Relaxed structures: LaCrP2O8

In LaCrP2O8, one P atom in 6 was replaced by Si, Ge or Sn. All runs used one cell of 36 atoms, in which the atoms and the lattice relaxed.

Si substituting for P in LaCrP2O8 (P-3), 1 in 6, spin-polarized, relaxed in r2SCAN:
{"group": "R3", "cell": {"a": 8.481, "c": 20.654}, "sites": [["Cr", "9b", 0.0007, 0.6698, 0.1674], ["La", "9b", 0.0009, 0.6804, 0.9991], ["O", "3a", 0, 0, 0.3228], ["O", "3a", 0, 0, 0.6563], ["O", "3a", 0, 0, 0.9915], ["O", "9b", 0.0034, 0.3344, 0.6776], ["O", "9b", 0.0602, 0.8658, 0.5596], ["O", "9b", 0.0615, 0.8554, 0.8921], ["O", "9b", 0.0693, 0.8724, 0.2264], ["O", "9b", 0.1948, 0.3944, 0.1065], ["O", "9b", 0.1949, 0.3946, 0.7741], ["O", "9b", 0.1965, 0.3944, 0.4403], ["P", "3a", 0, 0, 0.2487], ["P", "3a", 0, 0, 0.5824], ["P", "9b", 0.0022, 0.3344, 0.4185], ["Si", "3a", 0, 0, 0.9131]]}

Si substituting for P in LaCrP2O8 (P-3), 1 in 6, spin-polarized, relaxed in PBEsol:
{"group": "R3", "cell": {"a": 8.479, "c": 20.44}, "sites": [["Cr", "9b", 0.0013, 0.6695, 0.5007], ["La", "9b", 0.0016, 0.6835, 0.3323], ["O", "3a", 0, 0, 0.3264], ["O", "3a", 0, 0, 0.6576], ["O", "3a", 0, 0, 0.9918], ["O", "9b", 0.005, 0.3356, 0.0092], ["O", "9b", 0.0599, 0.8643, 0.8937], ["O", "9b", 0.0627, 0.855, 0.2259], ["O", "9b", 0.0686, 0.8706, 0.5598], ["O", "9b", 0.1955, 0.394, 0.4394], ["O", "9b", 0.1958, 0.3936, 0.1073], ["O", "9b", 0.1958, 0.8023, 0.7732], ["P", "3a", 0, 0, 0.5824], ["P", "3a", 0, 0, 0.9169], ["P", "9b", 0.0023, 0.3346, 0.7511], ["Si", "3a", 0, 0, 0.2468]]}

Si substituting for P in LaCrP2O8 (P-3), 1 in 6, spin-polarized, relaxed in r2SCAN+rVV10:
{"group": "R3", "cell": {"a": 8.382, "c": 20.647}, "sites": [["Cr", "9b", 0.0005, 0.6697, 0.1674], ["La", "9b", 0.0018, 0.6799, 0.9991], ["O", "3a", 0, 0, 0.3223], ["O", "3a", 0, 0, 0.6558], ["O", "3a", 0, 0, 0.9913], ["O", "9b", 0.0002, 0.3353, 0.3447], ["O", "9b", 0.0678, 0.8695, 0.5592], ["O", "9b", 0.0706, 0.8597, 0.8922], ["O", "9b", 0.0768, 0.8763, 0.226], ["O", "9b", 0.1985, 0.4019, 0.1068], ["O", "9b", 0.1987, 0.402, 0.7742], ["O", "9b", 0.2006, 0.4023, 0.4409], ["P", "3a", 0, 0, 0.248], ["P", "3a", 0, 0, 0.5819], ["P", "9b", 0.0025, 0.3345, 0.4189], ["Si", "3a", 0, 0, 0.9127]]}

Si substituting for P in LaCrP2O8 (P-3), 1 in 6, spin-polarized, relaxed in HSE06:
{"group": "R3", "cell": {"a": 8.623, "c": 20.508}, "sites": [["Cr", "9b", 0.001, 0.6693, 0.5006], ["La", "9b", 0.0151, 0.668, 0.9997], ["O", "3a", 0, 0, 0.3264], ["O", "3a", 0, 0, 0.6581], ["O", "3a", 0, 0, 0.9915], ["O", "9b", 0.0071, 0.3381, 0.0092], ["O", "9b", 0.0421, 0.8467, 0.2251], ["O", "9b", 0.0447, 0.8577, 0.8945], ["O", "9b", 0.0515, 0.8621, 0.5612], ["O", "9b", 0.1867, 0.3778, 0.1069], ["O", "9b", 0.187, 0.3783, 0.4391], ["O", "9b", 0.1883, 0.3769, 0.7717], ["P", "3a", 0, 0, 0.5839], ["P", "3a", 0, 0, 0.9174], ["P", "9b", 0.0012, 0.3338, 0.7502], ["Si", "3a", 0, 0, 0.248]]}

Ge substituting for P in LaCrP2O8 (P-3), 1 in 6, spin-polarized, relaxed in r2SCAN:
36
Lattice="2.4432 4.2476 -6.903 2.4323 -4.2406 -6.9028 -4.9107 -0.006 -6.9156" pbc="T T T"
O -0.618 1.237 -18.49
Cr -0.066 -0.05 -17.275
O 0.963 1.125 -16.1
O 0.425 -1.437 -16.002
O -1.489 0.318 -16.012
La -0.04 -0.027 -13.792
O -0.01 2.865 -13.594
O 2.415 -1.416 -13.519
P -0.018 2.844 -12.069
Ge -2.479 -1.419 -11.988
P 2.422 -1.413 -11.983
O -0.818 -1.091 -11.635
O -0.44 1.439 -11.618
O -1.023 3.907 -11.594
O 3.882 -1.248 -11.532
O 1.562 -0.227 -11.518
Cr 0.029 0.013 -10.364
O -1.493 0.323 -9.174
O 2.895 2.823 -9.154
O 0.935 -3.921 -9.089
O 0.414 -1.428 -9.088
O -3.915 1.104 -9.118
O 1.008 1.114 -9.062
P -0.071 -2.826 -8.677
P -2.469 1.395 -8.674
P 2.456 1.441 -8.653
O -0.121 -2.86 -7.145
O -2.472 1.39 -7.145
O 2.485 1.46 -7.122
La 2.394 -4.166 -6.887
La 0.067 -0.031 -6.893
O 2.344 -1.441 -6.813
O -1.039 -1.074 -4.684
O 1.343 -0.119 -4.666
O -0.602 1.49 -4.615
Cr -0.044 0.05 -3.453

Ge substituting for P in LaCrP2O8 (P-3), 1 in 6, spin-polarized, relaxed in PBEsol:
36
Lattice="2.4531 4.2403 -6.8375 2.4412 -4.2416 -6.8426 -4.9006 -0.0109 -6.8423" pbc="T T T"
O -0.584 1.217 -18.322
Cr -0.04 -0.064 -17.107
O 0.98 1.105 -15.944
O 0.444 -1.44 -15.823
O -1.448 0.311 -15.839
La 0.004 -0.013 -13.663
O -0.009 2.815 -13.501
O 2.42 -1.419 -13.424
P -0.004 2.831 -11.969
Ge -2.461 -1.421 -11.886
P 2.435 -1.416 -11.883
O -0.786 -1.09 -11.529
O -0.419 1.422 -11.491
O -1.019 3.897 -11.501
O 3.903 -1.245 -11.429
O 1.564 -0.226 -11.418
Cr 0.041 0.007 -10.264
O -1.465 0.308 -9.067
O 2.898 2.825 -9.064
O 0.962 -3.923 -8.991
O 0.424 -1.421 -9.008
O -3.908 1.087 -9.013
O 1.011 1.099 -8.98
P -0.055 -2.829 -8.586
P -2.454 1.381 -8.563
P 2.465 1.433 -8.56
O -0.116 -2.852 -7.048
O -2.467 1.358 -7.027
O 2.475 1.445 -7.023
La 2.415 -4.148 -6.827
O 2.343 -1.449 -6.789
La 0.09 -0.031 -6.826
O -1.023 -1.063 -4.667
O 1.343 -0.11 -4.64
O -0.595 1.478 -4.569
Cr -0.038 0.045 -3.421

Ge substituting for P in LaCrP2O8 (P-3), 1 in 6, spin-polarized, relaxed in HSE06:
36
Lattice="2.4715 4.3559 -6.8818 2.4415 -4.3359 -6.8804 -4.9579 -0.0162 -6.8971" pbc="T T T"
Cr -0.067 -0.058 -17.234
O 1.015 1.062 -16.061
O 0.261 -1.468 -15.867
O -1.449 0.456 -15.922
O 2.394 1.271 -14.042
La 0.11 0.073 -13.751
O 0.137 2.888 -13.551
O 2.35 -1.496 -13.483
Ge -2.509 -1.461 -12.033
P 2.43 -1.474 -11.953
P 0.055 2.896 -12.027
O -2.931 -3.101 -11.696
O -0.883 -0.99 -11.712
O 3.885 -1.216 -11.551
O -0.272 1.478 -11.578
O -1.036 3.869 -11.601
O 1.541 -0.341 -11.456
Cr 0.004 0.007 -10.325
O 0.972 -3.957 -9.174
O 2.82 2.912 -9.156
O -1.507 0.44 -9.078
O -3.991 1.07 -9.074
O 0.282 -1.484 -9.048
O 1.054 1.064 -8.993
P -0.063 -2.927 -8.68
P -2.565 1.439 -8.589
P 2.474 1.512 -8.611
O -2.66 1.369 -7.071
O 2.515 1.678 -7.091
La 0.004 0.004 -6.922
O 2.045 -1.177 -6.788
La 2.44 4.252 -6.845
O -1.022 -1.02 -4.654
O -0.492 1.481 -4.604
O 1.409 -0.188 -4.418
Cr 0.005 0.044 -3.447

Sn substituting for P in LaCrP2O8 (P-3), 1 in 6, spin-polarized, relaxed in r2SCAN:
{"group": "R3", "cell": {"a": 8.55, "c": 20.796}, "sites": [["Cr", "9b", 0.0063, 0.6529, 0.834], ["La", "9b", 0.0034, 0.6625, 0.6668], ["O", "3a", 0, 0, 0.3155], ["O", "3a", 0, 0, 0.6581], ["O", "3a", 0, 0, 0.9959], ["O", "9b", 0.0255, 0.3429, 0.3466], ["O", "9b", 0.0455, 0.8565, 0.5619], ["O", "9b", 0.0777, 0.5759, 0.5613], ["O", "9b", 0.0964, 0.8994, 0.2185], ["O", "9b", 0.191, 0.3941, 0.1036], ["O", "9b", 0.1937, 0.3989, 0.4506], ["O", "9b", 0.1945, 0.803, 0.7709], ["P", "3a", 0, 0, 0.2415], ["P", "3a", 0, 0, 0.5849], ["P", "9b", 0.0094, 0.3407, 0.4199], ["Sn", "3a", 0, 0, 0.9017]]}

Sn substituting for P in LaCrP2O8 (P-3), 1 in 6, spin-polarized, relaxed in PBEsol:
{"group": "R3", "cell": {"a": 8.532, "c": 20.629}, "sites": [["Cr", "9b", 0.0061, 0.6532, 0.1673], ["La", "9b", 0.0013, 0.6726, 0.3337], ["O", "3a", 0, 0, 0.3311], ["O", "3a", 0, 0, 0.6493], ["O", "3a", 0, 0, 0.9931], ["O", "9b", 0.0278, 0.3447, 0.6786], ["O", "9b", 0.0462, 0.8555, 0.8959], ["O", "9b", 0.0759, 0.5757, 0.8955], ["O", "9b", 0.0979, 0.8994, 0.5509], ["O", "9b", 0.1927, 0.3949, 0.4361], ["O", "9b", 0.1932, 0.802, 0.104], ["O", "9b", 0.1954, 0.3995, 0.7842], ["P", "3a", 0, 0, 0.5746], ["P", "3a", 0, 0, 0.919], ["P", "9b", 0.0097, 0.3405, 0.7527], ["Sn", "3a", 0, 0, 0.2362]]}

Sn substituting for P in LaCrP2O8 (P-3), 1 in 6, spin-polarized, relaxed in r2SCAN+rVV10:
{"group": "R3", "cell": {"a": 8.453, "c": 20.767}, "sites": [["Cr", "9b", 0.006, 0.6518, 0.8341], ["La", "9b", 0.0063, 0.6828, 0.9995], ["O", "3a", 0, 0, 0.3162], ["O", "3a", 0, 0, 0.6586], ["O", "3a", 0, 0, 0.9919], ["O", "9b", 0.0237, 0.3428, 0.347], ["O", "9b", 0.0532, 0.8599, 0.5621], ["O", "9b", 0.0739, 0.5685, 0.5604], ["O", "9b", 0.099, 0.1995, 0.2192], ["O", "9b", 0.1939, 0.4017, 0.1044], ["O", "9b", 0.1976, 0.4082, 0.4517], ["O", "9b", 0.1981, 0.7983, 0.771], ["P", "3a", 0, 0, 0.2422], ["P", "3a", 0, 0, 0.5854], ["P", "9b", 0.0099, 0.3416, 0.4205], ["Sn", "3a", 0, 0, 0.8963]]}

Sn substituting for P in LaCrP2O8 (P-3), 1 in 6, spin-polarized, relaxed in HSE06:
{"group": "R3", "cell": {"a": 8.726, "c": 20.554}, "sites": [["Cr", "9b", 0.006, 0.6552, 0.1671], ["La", "9b", 0.0013, 0.6508, 0.334], ["O", "3a", 0, 0, 0.3384], ["O", "3a", 0, 0, 0.6505], ["O", "3a", 0, 0, 0.9919], ["O", "9b", 0.0287, 0.8493, 0.8952], ["O", "9b", 0.0294, 0.343, 0.6774], ["O", "9b", 0.0732, 0.8286, 0.2299], ["O", "9b", 0.084, 0.8918, 0.5529], ["O", "9b", 0.1832, 0.375, 0.4347], ["O", "9b", 0.1838, 0.3774, 0.7813], ["O", "9b", 0.185, 0.8132, 0.1033], ["P", "3a", 0, 0, 0.5757], ["P", "3a", 0, 0, 0.9177], ["P", "9b", 0.007, 0.3391, 0.7512], ["Sn", "3a", 0, 0, 0.2453]]}
